Crystal record: Ni2InCrO5 (Cmcm)

The starting structure is that of Zn2InGaO5 (P63/mmc), with Zn replaced by Ni, Ga replaced by In, and In replaced by Cr.

Method
VASP relaxed the atoms and the lattice in PBE+U, with PBE PAW potentials (O, Cr_pv, Ni_pv, In_d), a 520 eV cutoff, Gaussian smearing of 0.05 eV, U = 3.7 eV on Cr d, U = 6.2 eV on Ni d and 8×8×1 k-points along the computed cell's own vectors. r2SCAN was run once at that geometry, with no U, from the same starting spins. Its potential for Cr has the 3p shell in the core. The spins are collinear and spin–orbit coupling is left out, so no moment has an orbital part. An atom's moment is the part within a sphere round it, so the atoms' moments needn't add up to the cell's. In a test, such moments on V to Ni lay typically 0.2 to 0.4 μB from measured ordered moments. In a test, a search of spin orders like the one below ended with antiparallel spins for three in four known antiferromagnets, and with parallel ones for seven in eight ferromagnets.

Computing times, on virtual CPUs of a shared Intel Xeon server
Method | k-points | Work | Runs | Total CPU time
PBE+U (VASP) | 8×8×1 | 1 cell of 18 atoms, relaxed | 25 | 32 h
r2SCAN (VASP) | 8×8×1 | 1 cell of 18 atoms, fixed geometry | 1 | 2 h
A total includes any relaxation, mostly from another method's geometry, and further runs for band edges, spin states, other properties or references, whose cells and meshes can differ.

The PBE+U formation energy is against the pure elements, each relaxed by the same method but with no U on Cr or Ni. It includes the fitted corrections of Wang et al. (2021) that the Materials Project uses: −0.687 eV for each O, −1.999 eV for each Cr and −2.541 eV for each Ni. In a test on known compounds, such values lay typically 0.05 eV per atom from measured enthalpies, and over 0.18 in one case of ten. It doesn't show whether the crystal is stable against other compounds.

Structure
The crystal is orthorhombic (Cmcm). Its 18-atom cell in fractional coordinates:
a, b, c = 3.374, 3.374, 22.104 Å; α, β, γ = 90°, 90°, 117.1°
O 0.3302 0.6644 0.5391
O 0.9874 0.0072 0.6501
O 0.3362 0.6584 0.7496
O 0.9874 0.0072 0.8491
O 0.3302 0.6644 0.9601
O 0.6665 0.3281 0.0391
O 0.0092 0.9854 0.1501
O 0.6605 0.3341 0.2496
O 0.0092 0.9854 0.3491
O 0.6665 0.3281 0.4601
Cr 0.9983 0.9963 0.4996
Cr 0.9983 0.9963 0.9996
Ni 0.3333 0.6613 0.6275
Ni 0.3333 0.6613 0.8717
Ni 0.6633 0.3312 0.1275
Ni 0.6633 0.3312 0.3717
In 0.9914 0.0031 0.7496
In 0.0052 0.9894 0.2496

Spin moments in μB, in the same order of atoms:
PBE+U: −0.14 −0.06 0.00 0.06 0.14 0.14 0.06 0.00 −0.06 −0.14 3.09 −3.09 −1.80 1.80 1.80 −1.80 0.00 0.00
r2SCAN: −0.17 −0.14 0.00 0.14 0.17 0.17 0.14 0.00 −0.14 −0.17 3.07 −3.07 −1.68 1.69 1.68 −1.69 0.00 0.00

Results
Property | Method and value
Net spin moment of the 18-atom cell | PBE+U gives 0.00 μB, r2SCAN gives 0.00 μB
Formation energy | PBE+U gives −1.508 eV/atom
Volume | PBE+U gives 12.45 Å³ per atom

In PBE+U the state given has antiparallel spins that cancel, and a gap at the computed k-points. Its spins started with sizes of 4 μB on Cr and 3 μB on Ni. The crystal was first relaxed from a start with parallel spins, and two other patterns of signs were then tried at that geometry. The lower lay 15 meV per atom of Cr or Ni below the first state, so it was relaxed in its turn and was taken further. The first had parallel spins, with a net moment of 14.01 μB for this cell. An order that wasn't tried may lie lower. While the symmetry was kept, the lowest of these states had partly filled d levels and no gap. So it was relaxed again with no symmetry, which lets the d orbitals fill otherwise. That lowered it by 201 meV per atom, and gave the structure and values here. The orders weren't compared again. Any distortions of under 0.02 Å were then averaged out. The crystal started in the space group P63/mmc and ended in Cmcm. That change may belong to this one state at 0 K, and need not be seen in a sample.